Computed properties of ScIrNiGa (P63mc)

This crystal was modelled from ScPtNiGa (P63mc) by replacing Pt by Ir.

How was it computed?
We optimised the atoms and lattice with plane-wave r2SCAN in VASP, keeping the symmetry. We then ran the hybrid HSE06 (VASP) on the result. For comparison we relaxed it with the machine-learned potential PET-OMat-S.

Computing times, on virtual CPUs of a shared Intel Xeon server
Method | k-points | One run
r2SCAN (VASP) | 10×10×5 | not given
HSE06 (VASP) | 8×8×4 | not given
PET-OMat-S | n/a | under 1 s on 1 CPU
PBEsol+DMFT (w2dynamics) | 12×12×6 | 8 min on 8 CPUs
One run is the wall time to compute the 8-atom cell from scratch, at fixed geometry with those k-points, plus any analysis of its bands, orbitals and charges, which differs between methods. HSE06 (VASP) takes its exact exchange from every second k-point along each axis. DMFT's k-points and times are for primitive cells, which can have fewer atoms, and one run covers its bands and all the iterations of its loop.

The properties listed below are for a state with no moment on Ni. HSE06 tends to make a metal's bands too wide and its moments too large, so a GGA is often nearer to measurement. The density of states is a broadened average over interpolated bands, and can be 20% or more from the value at the Fermi level itself.

Where are the atoms?
The crystal is hexagonal (P63mc). Its primitive cell in POSCAR format:
ScIrNiGa
1.0
4.1619 0 0
-2.081 3.6043 0
0 0 8.2696
Sc Ni Ga Ir
2 2 2 2
Direct
0.3333 0.6667 0.0004
0.6667 0.3333 0.5004
0.3333 0.6667 0.3376
0.6667 0.3333 0.8376
0 0 0.2509
0 0 0.7509
0.3333 0.6667 0.6613
0.6667 0.3333 0.1613

What does the calculation predict?
Method | Formation energy (eV/atom) | Volume per atom (Å³) | Bulk modulus (GPa) | Density of states at E_F (states/eV per atom)
r2SCAN | −0.682 | 15.51 | n/a | 0.56
HSE06 | n/a | n/a | n/a | 0.36
PET-OMat-S | −0.624 | 15.84 | 135 | n/a

It has no band gap in r2SCAN. It has none in HSE06 either. Dynamical mean-field theory (PBEsol+DMFT in w2dynamics; U = 8.5 eV and J = 0.93 eV on Ni d) describes the paramagnet at 600 K. Such results depend on U and J. The paramagnet is a Fermi liquid. It has a mass enhancement of 1.1 and no large unscreened d moment.

What is known of its stability?
At 0 K, PET-OMat-S finds no imaginary vibration in a supercell of 32 atoms.